Crystal record: Be2Zn4S2TeSe3 (C2)

This crystal was derived from MgZn2SSe2 (Imm2; itself made from ZnSe by substitution) by replacing 25% of the Se by Te in an ordered pattern, then replacing Mg by Be.

The geometry is from r2SCAN (our DFT code, 500 eV cutoff) under symmetry constraints. Single-point runs followed with the hybrid HSE06 (VASP). Values from PBEsol (our DFT code) follow a separate relaxation.

Computing times, on virtual CPUs of a shared AMD EPYC server
Method | k-points | One run
r2SCAN (our DFT code) | 5×5×5 | 1.9 min on 1 CPU
PBEsol (our DFT code) | 5×5×5 | 96 s on 1 CPU
MGGAC (VASP) | 5×5×5 | not given
GLLB-SC (GPAW) | 5×5×5 | not given
HSE06 (VASP) | 3×3×3 | not given
MN12-SX (VASP) | 3×3×3 | not given
One run is the wall time to compute the 12-atom cell from scratch, at fixed geometry with those k-points, plus any analysis of its bands, orbitals and charges, which differs between methods.

Spin-orbit coupling is left out of the properties listed below, though the crystal holds Te. The formation energy's elemental references include the S8 molecule.

The crystal is monoclinic (C2). Its primitive cell in fractional coordinates:
a, b, c = 5.466, 5.465, 8.723 Å; α, β, γ = 90.1°, 108.26°, 89.68°
Be 0.8288 0.4953 0.656
Be 0.3272 0.0047 0.656
S 0.0121 0.25 0.5242
S 0.5133 0.75 0.5265
Zn 0.9796 0.9876 0.9814
Zn 0.5019 0.5124 0.9814
Zn 0.6905 0.9897 0.3639
Zn 0.1735 0.5103 0.3639
Te 0.3352 0.25 0.1705
Se 0.8364 0.75 0.1727
Se 0.6513 0.25 0.8027
Se 0.1503 0.75 0.8007

Be has 2 S at 2.20 to 2.22 and 2 Se at 2.27 to 2.29 Å.

At 0 K, r2SCAN finds no imaginary vibration at the zone centre.

Property | r2SCAN | HSE06 | PBEsol
Band gap (eV) | 2.26 | 2.78 | 1.68
Formation energy (eV/atom) | −0.829 | n/a | −0.676
Volume per atom (Å³) | 20.62 | n/a | 20.21
Mean static permittivity | 9.3 | n/a | 9.8
Bulk modulus (GPa) | n/a | n/a | 70
Harmonic-mean electron mass (m_e) | 0.201 | n/a | 0.171

In r2SCAN the gap is direct; the valence edge is mainly Se p and Te p.